Relaxed structures: Ba8RhAu2Cu

One point defect at a time was put into Ba8RhAu2Cu: Ba vacancy (next to 2 Au and 1 Rh); Au vacancy; Cu interstitial. The perfect cell has 24 atoms. Its lattice was held, and the atoms relaxed.

Ba8RhAu2Cu (P2/m), relaxed in r2SCAN (VASP):
{"group": "P2/m", "cell": {"a": 7.611, "b": 9.515, "c": 7.705, "beta": 90.19}, "sites": [["Au", "2l", 0.5, 0.2466, 0.5], ["Ba", "2m", 0.2749, 0, 0.7052], ["Ba", "2n", 0.2892, 0.5, 0.6903], ["Ba", "4o", 0.2037, 0.2364, 0.1848], ["Cu", "1b", 0, 0.5, 0], ["Rh", "1a", 0, 0, 0]]}

Ba8RhAu2Cu (P2/m), relaxed in PBEsol (Quantum ESPRESSO):
{"group": "P2/m", "cell": {"a": 7.396, "b": 9.33, "c": 7.591, "beta": 90.03}, "sites": [["Au", "2l", 0.5, 0.2469, 0.5], ["Ba", "2m", 0.2614, 0, 0.6896], ["Ba", "2n", 0.2745, 0.5, 0.6778], ["Ba", "4o", 0.2173, 0.2378, 0.1719], ["Cu", "1b", 0, 0.5, 0], ["Rh", "1a", 0, 0, 0]]}

A neutral Ba vacancy (next to 2 Au and 1 Rh) in Ba8RhAu2Cu (P2/m), 24-atom cell, relaxed in r2SCAN (VASP):
23
Lattice="-7.5992 0 7.6914 7.6225 0 7.7192 -7.6109 9.5149 -0.0139" pbc="T T T"
Ba -1.505 2.203 1.402
Ba -5.431 4.682 2.446
Au -3.824 7.139 3.814
Au -3.761 2.32 3.896
Ba -2.161 4.791 5.288
Ba -1.971 0 5.381
Ba 1.599 2.232 6.284
Ba -6.012 7.283 6.27
Ba -5.973 2.186 6.423
Rh -0.001 0 7.686
Cu -7.566 4.762 7.706
Cu 0.045 4.753 7.72
Ba -1.615 2.244 9.065
Ba -9.226 7.271 9.051
Ba -1.494 7.312 9.107
Ba 2.071 0 10.063
Ba -5.419 4.833 10.151
Au -3.813 2.376 11.519
Au -3.749 7.195 11.601
Ba -2.047 0 13.016
Ba -2.149 4.724 12.994
Ba -5.962 7.329 14.129
Rh -0.232 0 15.107

A neutral Ba vacancy (next to 2 Au and 1 Rh) in Ba8RhAu2Cu (P2/m), 24-atom cell, relaxed in PBEsol (Quantum ESPRESSO):
23
Lattice="-7.3956 0 7.5873 7.3972 0 7.5941 -7.3964 9.3302 -0.0034" pbc="T T T"
Ba -1.528 2.173 1.342
Ba -5.358 4.596 2.471
Au -3.758 7.038 3.73
Au -3.662 2.287 3.858
Ba -1.848 0 5.226
Ba -2.054 4.732 5.155
Ba 1.613 2.204 6.256
Ba -5.783 7.126 6.253
Ba -5.741 2.152 6.405
Rh 0.002 0 7.594
Cu -7.371 4.662 7.6
Cu 0.026 4.668 7.603
Ba -1.644 2.217 8.873
Ba -9.04 7.113 8.87
Ba -1.527 7.157 8.933
Ba 1.941 0 9.996
Ba -5.358 4.734 10.062
Au -3.757 2.292 11.321
Au -3.661 7.043 11.449
Ba -1.958 0 12.737
Ba -2.053 4.599 12.746
Ba -5.74 7.179 13.996
Rh -0.217 0 14.912

A neutral Au vacancy in Ba8RhAu2Cu (P2/m), 24-atom cell, relaxed in r2SCAN (VASP):
23
Lattice="-7.5992 0 7.6914 7.6225 0 7.7192 -7.6109 9.5149 -0.0139" pbc="T T T"
Ba -1.588 2.239 1.378
Ba -5.602 9.483 2.284
Ba -5.456 4.765 2.439
Au -3.8 2.348 3.846
Au -3.8 7.209 3.846
Ba -2.143 4.765 5.252
Ba -9.643 9.513 5.354
Ba -6.012 2.239 6.313
Ba 1.601 2.26 6.342
Ba -6 7.29 6.315
Rh 0.012 0.082 7.705
Cu 0.012 4.72 7.705
Cu -7.599 4.785 7.691
Rh 0.012 9.489 7.705
Ba -1.577 2.26 9.068
Ba -1.593 7.224 9.081
Ba -9.198 7.29 9.067
Ba -5.555 9.513 10.029
Ba -5.477 4.779 10.091
Au -3.788 7.129 11.551
Ba -2.099 4.779 13.011
Ba -9.597 9.483 13.099
Ba -5.983 7.224 14.021

A neutral Au vacancy in Ba8RhAu2Cu (P2/m), 24-atom cell, relaxed in PBEsol (Quantum ESPRESSO):
23
Lattice="-7.3956 0 7.5873 7.3972 0 7.5941 -7.3964 9.3302 -0.0034" pbc="T T T"
Ba -1.609 2.211 1.307
Ba -5.497 9.322 2.335
Ba -5.385 4.676 2.47
Au -3.698 2.307 3.794
Au -3.698 7.07 3.794
Ba -2.01 4.676 5.117
Ba -9.316 9.324 5.21
Ba -5.786 2.211 6.28
Ba 1.617 2.226 6.302
Ba -5.78 7.133 6.29
Rh 0.001 0.074 7.591
Cu 0.001 4.628 7.591
Cu -7.396 4.681 7.587
Rh 0.001 9.314 7.591
Ba -1.615 2.226 8.879
Ba -9.012 7.133 8.884
Ba -1.623 7.08 8.884
Ba -5.395 4.665 10.005
Ba -5.475 9.324 9.965
Au -3.697 6.981 11.384
Ba -1.998 4.665 12.764
Ba -9.294 9.322 12.839
Ba -5.77 7.08 13.885

A neutral Cu interstitial in Ba8RhAu2Cu (P2/m), 24-atom cell, relaxed in r2SCAN (VASP):
25
Lattice="-7.5992 0 7.6914 7.6225 0 7.7192 -7.6109 9.5149 -0.0139" pbc="T T T"
Ba -1.555 2.232 1.286
Ba -5.623 9.5 2.375
Ba -5.531 4.72 2.464
Au -3.776 2.285 3.736
Au -3.776 7.154 3.736
Ba -2.262 4.72 5.282
Ba -9.536 9.508 5.289
Ba -5.865 2.098 6.319
Ba -5.865 7.341 6.319
Ba 1.652 2.193 6.493
Cu -7.021 4.72 7.691
Cu -4.545 4.72 7.672
Cu 0.007 4.72 7.671
Rh -0.009 9.45 7.733
Rh -7.62 9.504 7.719
Ba -1.807 2.333 9.015
Ba -1.807 7.106 9.015
Ba -9.155 7.207 8.978
Ba -5.612 9.454 10.081
Ba -5.562 4.72 10.559
Au -3.752 2.297 11.712
Au -3.752 7.142 11.712
Ba -1.975 4.72 13.045
Ba -9.524 9.446 12.994
Ba -5.947 7.246 14.185

A neutral Cu interstitial in Ba8RhAu2Cu (P2/m), 24-atom cell, relaxed in PBEsol (Quantum ESPRESSO):
25
Lattice="-7.3956 0 7.5873 7.3972 0 7.5941 -7.3964 9.3302 -0.0034" pbc="T T T"
Ba -1.565 2.217 1.211
Ba 1.885 0 2.405
Ba -5.447 4.628 2.487
Au -3.678 2.246 3.672
Au -3.678 7.01 3.672
Ba -1.839 0.011 5.176
Ba -2.162 4.628 5.189
Ba -5.663 2.044 6.259
Ba -5.663 7.212 6.259
Ba 1.65 2.181 6.449
Cu -6.841 4.628 7.573
Cu -4.353 4.628 7.57
Cu -0.033 4.628 7.585
Rh -7.422 9.329 7.617
Rh -0.025 9.257 7.62
Ba -8.96 7.039 8.798
Ba -1.822 2.288 8.855
Ba -1.822 6.968 8.855
Ba -5.51 9.256 9.993
Ba -5.457 4.628 10.408
Au -3.66 2.254 11.553
Au -3.66 7.001 11.553
Ba -1.875 4.628 12.805
Ba -9.234 9.245 12.763
Ba -5.746 7.075 14.037
